Crystal record: TiSnSi2Ge4 (P2221)

TiSnSi2Ge4 was built from SiGe (F-43m) by replacing 50% of the Si by Sn in an ordered pattern, then making a 2 + 2 superlattice of Sn and Ti (110) planes ({100} on the underlying cubic axes).

Structure relaxed by PBE in the program VASP. Also run on that structure: LDA (Quantum ESPRESSO). Relaxed separately: the machine-learned potential PET-MAD-S 1.6.

Computing times, on virtual CPUs of a shared server
Method | k-points | One run
PBE (VASP) | 5×5×3 | not given
LDA (Quantum ESPRESSO) | 5×5×3 | 5.8 min on 12 CPUs
r2SCAN (GPAW) | 5×5×3 | not given
PET-MAD-S 1.6 | n/a | under 1 s on 1 CPU
One run is the wall time to compute the 16-atom cell from scratch, at fixed geometry with those k-points, plus any analysis of its bands, orbitals and charges, which differs between methods.

A machine-learned potential finds that this structure, once disturbed, distorts and gains at least 92 meV per atom. The density of states is a broadened average over interpolated bands, and can be 20% or more from the value at the Fermi level itself.

{"space_group": "P2221 (No. 17)", "abc_angstrom": [6.152, 11.237, 5.674], "angles": [90, 90, 90], "sites": [["Ti", "2c", 0, 0.3823, 0.25], ["Sn", "2c", 0, 0.1403, 0.75], ["Si", "2d", 0.5, 0.6228, 0.25], ["Si", "2d", 0.5, 0.1223, 0.25], ["Ge", "2b", 0.2698, 0.5, 0], ["Ge", "2a", 0.2678, 0, 0], ["Ge", "4e", 0.7186, 0.2623, 0.0251]]}

Property | PBE | PET-MAD-S 1.6 | LDA
Formation energy (eV/atom) | 0.200 | 0.179 | n/a
Volume per atom (Å³) | 24.51 | 24.08 | n/a
Bulk modulus (GPa) | n/a | 65 | n/a
Density of states within 0.4 eV of E_F (states/eV per atom) | 0.35 | n/a | 0.39

It has no band gap in PBE, and the states at the Fermi level are mainly Ti d and Ge p.

At 0 K, local-orbital PBE in the program CP2K finds a vibration that is very soft or unstable. In PBE it is unstable against its elements.